Bi2Fe2Ga2O9 (Pbam)

The starting structure is Materials Project mp-649039.

Method
VASP relaxed the atoms and the lattice in PBE+U, with PBE PAW potentials (O, Fe_pv, Ga_d, Bi), a 520 eV cutoff, Gaussian smearing of 0.05 eV, U = 5.3 eV on Fe d and 3×3×4 k-points along the computed cell's own vectors. r2SCAN was run once at that geometry, with no U, from the same starting spins. The spins are collinear and spin–orbit coupling is left out, so no moment has an orbital part. An atom's moment is the part within a sphere round it, so the atoms' moments needn't add up to the cell's. In a test, such moments on V to Ni lay typically 0.2 to 0.4 μB from measured ordered moments. In a test, a search of spin orders like the one below ended with antiparallel spins for three in four known antiferromagnets, and with parallel ones for seven in eight ferromagnets.

Computing times, on virtual CPUs of a shared server
Method | k-points | Work | Runs | Total CPU time
PBE+U (VASP) | 3×3×4 | 1 cell of 30 atoms, relaxed | 6 | 3.4 h
r2SCAN (VASP) | 3×3×4 | 1 cell of 30 atoms, fixed geometry | 1 | 65 min
A total includes any relaxation, mostly from another method's geometry, and further runs for band edges, spin states, other properties or references, whose cells and meshes can differ.

The PBE+U formation energy is against the pure elements, each relaxed by the same method but with no U on Fe. It includes the fitted corrections of Wang et al. (2021) that the Materials Project uses: −0.687 eV for each O and −2.256 eV for each Fe. In a test on known compounds, such values lay typically 0.05 eV per atom from measured enthalpies, and over 0.18 in one case of ten. It doesn't show whether the crystal is stable against other compounds.

Structure
The crystal is orthorhombic (Pbam). Its 30-atom cell in POSCAR format:
Bi2Fe2Ga2O9
1.0
8.1126 0 0
0 8.5371 0
0 0 6.0441
O Fe Ga Bi
18 4 4 4
Direct
0.6233 0.7123 0.2442
0.3767 0.2877 0.7558
0.1233 0.7877 0.2442
0.3467 0.5614 0
0.6533 0.4386 0
0.1233 0.7877 0.7558
0.3767 0.2877 0.2442
0 0.5 0.5
0.8767 0.2123 0.7558
0.8467 0.9386 0
0.3635 0.5904 0.5
0.8635 0.9096 0.5
0.1533 0.0614 0
0.1365 0.0904 0.5
0.5 0 0.5
0.6365 0.4096 0.5
0.6233 0.7123 0.7558
0.8767 0.2123 0.2442
0.5 0.5 0.741
0 0 0.259
0 0 0.741
0.5 0.5 0.259
0.6463 0.8392 0.5
0.8537 0.3392 0.5
0.1463 0.6608 0.5
0.3537 0.1608 0.5
0.6824 0.18 0
0.3176 0.82 0
0.1824 0.32 0
0.8176 0.68 0

Spin moments in μB, in the same order of atoms:
PBE+U: 0.06 0.06 −0.06 0.14 0.14 −0.06 0.06 0.00 −0.06 −0.14 0.18 −0.18 −0.14 −0.18 0.00 0.18 0.06 −0.06 4.30 −4.30 −4.30 4.30 −0.01 0.01 0.01 −0.01 0.00 0.00 0.00 0.00
r2SCAN: 0.08 0.08 −0.08 0.18 0.18 −0.08 0.08 0.00 −0.08 −0.18 0.24 −0.24 −0.18 −0.24 0.00 0.24 0.08 −0.08 4.14 −4.14 −4.14 4.14 −0.01 0.01 0.01 −0.01 0.00 0.00 0.00 0.00

Results
Net spin moment of the 30-atom cell: PBE+U gives 0.00 μB, r2SCAN gives 0.00 μB
Formation energy: PBE+U gives −1.881 eV/atom
Volume: PBE+U gives 13.95 Å³ per atom

In PBE+U the state given has antiparallel spins that cancel, and a gap at the computed k-points. Its spins started with sizes of 5 μB on Fe. The crystal was first relaxed from a start with parallel spins, and two other patterns of signs were then tried at that geometry. The lower lay 13 meV per atom of Fe below the first state, so it was relaxed in its turn and is the one given. The first had parallel spins, with a net moment of 20.00 μB for this cell. An order that wasn't tried may lie lower. The relaxation kept the symmetry of the atoms and their starting spins. Any distortions of under 0.02 Å were then averaged out.

Experiment
The measured lattice constant a is 7.959 Å (Crystallography Open Database entry 2002313, 1978), while PBE+U gives 8.113 Å. The measured lattice constant b is 8.431 Å (Crystallography Open Database entry 2002313, 1978), while PBE+U gives 8.537 Å. The measured lattice constant c is 5.986 Å (Crystallography Open Database entry 2002313, 1978), while PBE+U gives 6.044 Å.